Relaxed structures: SrAlF6

Biaxial strain was applied to SrAlF6 in the (001) plane. Positive strain is tensile. Indices refer to the conventional cell of the ordered crystal (Fm-3m). The atoms and the rest of the lattice relaxed, so that the only stress is the imposed one.

SrAlF6 (Fm-3m), relaxed in PBEsol+D3(BJ) (GPAW):
{"group": "Fm-3m", "cell": {"a": 8.385}, "sites": [["Al", "4b", 0, 0, 0.5], ["F", "24e", 0, 0, 0.2847], ["Sr", "4a", 0, 0, 0]]}

SrAlF6 (Fm-3m), relaxed in OFR2 (VASP):
{"group": "Fm-3m", "cell": {"a": 8.385}, "sites": [["Al", "4b", 0, 0, 0.5], ["F", "24e", 0, 0, 0.2858], ["Sr", "4a", 0, 0, 0]]}

SrAlF6 (Fm-3m), +1.2% biaxial strain in the (001) plane, relaxed in r2SCAN (our DFT code):
{"group": "I4/mmm", "cell": {"a": 6.019, "c": 8.387}, "sites": [["Al", "2b", 0, 0, 0.5], ["F", "4e", 0, 0, 0.2867], ["F", "8h", 0.2119, 0.2119, 0.5], ["Sr", "2a", 0, 0, 0]]}

SrAlF6 (Fm-3m), +1.2% biaxial strain in the (001) plane, relaxed in PBEsol (our DFT code):
{"group": "I4/mmm", "cell": {"a": 6.008, "c": 8.372}, "sites": [["Al", "2b", 0, 0, 0.5], ["F", "4e", 0, 0, 0.2855], ["F", "8h", 0.2131, 0.2131, 0.5], ["Sr", "2a", 0, 0, 0]]}

SrAlF6 (Fm-3m), +1.2% biaxial strain in the (001) plane, relaxed in PBEsol+D3(BJ) (GPAW):
{"group": "I4/mmm", "cell": {"a": 6.0, "c": 8.363}, "sites": [["Al", "2b", 0, 0, 0.5], ["F", "4e", 0, 0, 0.2845], ["F", "8h", 0.2141, 0.2141, 0.5], ["Sr", "2a", 0, 0, 0]]}

SrAlF6 (Fm-3m), +1.2% biaxial strain in the (001) plane, relaxed in OFR2 (VASP):
{"group": "I4/mmm", "cell": {"a": 6.0, "c": 8.358}, "sites": [["Al", "2b", 0, 0, 0.5], ["F", "4e", 0, 0, 0.2856], ["F", "8h", 0.213, 0.213, 0.5], ["Sr", "2a", 0, 0, 0]]}

SrAlF6 (Fm-3m), +1.2% biaxial strain in the (001) plane, relaxed in HSE06 (our DFT code):
{"group": "I4/mmm", "cell": {"a": 6.027, "c": 8.39}, "sites": [["Al", "2b", 0, 0, 0.5], ["F", "4e", 0, 0, 0.2866], ["F", "8h", 0.2115, 0.2115, 0.5], ["Sr", "2a", 0, 0, 0]]}

SrAlF6 (Fm-3m), +2.4% biaxial strain in the (001) plane, relaxed in r2SCAN (our DFT code):
{"group": "I4/mmm", "cell": {"a": 6.09, "c": 8.364}, "sites": [["Al", "2b", 0, 0, 0.5], ["F", "4e", 0, 0, 0.2864], ["F", "8h", 0.2105, 0.2105, 0.5], ["Sr", "2a", 0, 0, 0]]}

SrAlF6 (Fm-3m), +2.4% biaxial strain in the (001) plane, relaxed in PBEsol (our DFT code):
{"group": "I4/mmm", "cell": {"a": 6.079, "c": 8.348}, "sites": [["Al", "2b", 0, 0, 0.5], ["F", "4e", 0, 0, 0.2852], ["F", "8h", 0.2117, 0.2117, 0.5], ["Sr", "2a", 0, 0, 0]]}

SrAlF6 (Fm-3m), +2.4% biaxial strain in the (001) plane, relaxed in PBEsol+D3(BJ) (GPAW):
{"group": "I4/mmm", "cell": {"a": 6.071, "c": 8.342}, "sites": [["Al", "2b", 0, 0, 0.5], ["F", "4e", 0, 0, 0.2843], ["F", "8h", 0.2127, 0.2127, 0.5], ["Sr", "2a", 0, 0, 0]]}

SrAlF6 (Fm-3m), +2.4% biaxial strain in the (001) plane, relaxed in OFR2 (VASP):
{"group": "I4/mmm", "cell": {"a": 6.072, "c": 8.33}, "sites": [["Al", "2b", 0, 0, 0.5], ["F", "4e", 0, 0, 0.2853], ["F", "8h", 0.2116, 0.2116, 0.5], ["Sr", "2a", 0, 0, 0]]}

SrAlF6 (Fm-3m), +2.4% biaxial strain in the (001) plane, relaxed in HSE06 (our DFT code):
{"group": "I4/mmm", "cell": {"a": 6.099, "c": 8.357}, "sites": [["Al", "2b", 0, 0, 0.5], ["F", "4e", 0, 0, 0.2861], ["F", "8h", 0.21, 0.21, 0.5], ["Sr", "2a", 0, 0, 0]]}

SrAlF6 (Fm-3m), +3.6% biaxial strain in the (001) plane, relaxed in r2SCAN (our DFT code):
{"group": "I4/mmm", "cell": {"a": 6.161, "c": 8.343}, "sites": [["Al", "2b", 0, 0, 0.5], ["F", "4e", 0, 0, 0.2861], ["F", "8h", 0.209, 0.209, 0.5], ["Sr", "2a", 0, 0, 0]]}

SrAlF6 (Fm-3m), +3.6% biaxial strain in the (001) plane, relaxed in PBEsol (our DFT code):
{"group": "I4/mmm", "cell": {"a": 6.151, "c": 8.326}, "sites": [["Al", "2b", 0, 0, 0.5], ["F", "4e", 0, 0, 0.2848], ["F", "8h", 0.2102, 0.2102, 0.5], ["Sr", "2a", 0, 0, 0]]}

SrAlF6 (Fm-3m), +3.6% biaxial strain in the (001) plane, relaxed in PBEsol+D3(BJ) (GPAW):
{"group": "I4/mmm", "cell": {"a": 6.142, "c": 8.321}, "sites": [["Al", "2b", 0, 0, 0.5], ["F", "4e", 0, 0, 0.284], ["F", "8h", 0.2113, 0.2113, 0.5], ["Sr", "2a", 0, 0, 0]]}

SrAlF6 (Fm-3m), +3.6% biaxial strain in the (001) plane, relaxed in OFR2 (VASP):
{"group": "I4/mmm", "cell": {"a": 6.143, "c": 8.308}, "sites": [["Al", "2b", 0, 0, 0.5], ["F", "4e", 0, 0, 0.2851], ["F", "8h", 0.2102, 0.2102, 0.5], ["Sr", "2a", 0, 0, 0]]}

SrAlF6 (Fm-3m), +3.6% biaxial strain in the (001) plane, relaxed in HSE06 (our DFT code):
{"group": "I4/mmm", "cell": {"a": 6.17, "c": 8.324}, "sites": [["Al", "2b", 0, 0, 0.5], ["F", "4e", 0, 0, 0.2855], ["F", "8h", 0.2084, 0.2084, 0.5], ["Sr", "2a", 0, 0, 0]]}

SrAlF6 (Fm-3m), +3.6% biaxial strain in the (001) plane, other dimensions held, relaxed in r2SCAN (our DFT code):
{"group": "I4/mmm", "cell": {"a": 6.161, "c": 8.411}, "sites": [["Al", "2b", 0, 0, 0.5], ["F", "4e", 0, 0, 0.2869], ["F", "8h", 0.209, 0.209, 0.5], ["Sr", "2a", 0, 0, 0]]}

SrAlF6 (Fm-3m), +3.6% biaxial strain in the (001) plane, other dimensions held, relaxed in PBEsol (our DFT code):
{"group": "I4/mmm", "cell": {"a": 6.151, "c": 8.396}, "sites": [["Al", "2b", 0, 0, 0.5], ["F", "4e", 0, 0, 0.2856], ["F", "8h", 0.2102, 0.2102, 0.5], ["Sr", "2a", 0, 0, 0]]}

SrAlF6 (Fm-3m), +3.6% biaxial strain in the (001) plane, other dimensions held, relaxed in PBEsol+D3(BJ) (GPAW):
{"group": "I4/mmm", "cell": {"a": 6.142, "c": 8.385}, "sites": [["Al", "2b", 0, 0, 0.5], ["F", "4e", 0, 0, 0.2847], ["F", "8h", 0.2112, 0.2112, 0.5], ["Sr", "2a", 0, 0, 0]]}

SrAlF6 (Fm-3m), +3.6% biaxial strain in the (001) plane, other dimensions held, relaxed in OFR2 (VASP):
{"group": "I4/mmm", "cell": {"a": 6.143, "c": 8.385}, "sites": [["Al", "2b", 0, 0, 0.5], ["F", "4e", 0, 0, 0.2859], ["F", "8h", 0.2102, 0.2102, 0.5], ["Sr", "2a", 0, 0, 0]]}

SrAlF6 (Fm-3m), +3.6% biaxial strain in the (001) plane, other dimensions held, relaxed in HSE06 (our DFT code):
{"group": "I4/mmm", "cell": {"a": 6.17, "c": 8.423}, "sites": [["Al", "2b", 0, 0, 0.5], ["F", "4e", 0, 0, 0.2867], ["F", "8h", 0.2084, 0.2084, 0.5], ["Sr", "2a", 0, 0, 0]]}
